Orthorhombic RuNi5 from first principles

This crystal was modelled from CoPt5 (Cmmm) by replacing Pt by Ni, then replacing Co by Ru.

Method
We optimised the atoms and lattice with plane-wave PBEsol in VASP, keeping the symmetry. For comparison we relaxed it with the machine-learned potential PET-OMat-S.

Computing times, on virtual CPUs of a shared Intel Xeon server
Method | k-points | One run
PBEsol (VASP) | 11×11×11 | not given
PET-OMat-S | n/a | under 1 s on 1 CPU
PBEsol+DMFT (w2dynamics) | 12×12×12 | 14 min on 16 CPUs
One run is the wall time to compute the 6-atom cell from scratch, at fixed geometry with those k-points, plus any analysis of its bands, orbitals and charges, which differs between methods. DMFT's k-points and times are for primitive cells, which can have fewer atoms, and one run covers its bands and all the iterations of its loop.

The properties listed below are for a state with no moment on Ni. The density of states is a broadened average over interpolated bands, and can be 20% or more from the value at the Fermi level itself.

Properties
Property | PBEsol | PET-OMat-S
Formation energy (eV/atom) | 0.082 | 0.082
Volume per atom (Å³) | 10.87 | 11.32
Bulk modulus (GPa) | n/a | 193
Density of states at E_F (states/eV per atom) | 1.78 | n/a

It has no band gap in PBEsol, and the states at the Fermi level are mainly Ni d and Ru d. Dynamical mean-field theory (PBEsol+DMFT in w2dynamics; U = 8.5 eV and J = 0.93 eV on Ni d; U = 4.7 eV and J = 0.62 eV on Ru d) describes the paramagnet at 600 K. Such results depend on U and J. The paramagnet is a Fermi liquid. It has a mass enhancement of 1.7 and no large unscreened d moment.

Stability
At 0 K, PET-OMat-S finds no imaginary vibration in a supercell of 48 atoms. In PBEsol it is unstable against its elements.

Structure
The crystal is orthorhombic, Cmmm (No. 65), with a = 3.524 Å, b = 10.549 Å, c = 3.509 Å. Its sites are Ru 2a (0, 0, 0); Ni 2c (0, 1/2, 1/2), 4i (0, 0.3339, 0), 4j (0, 0.1677, 1/2).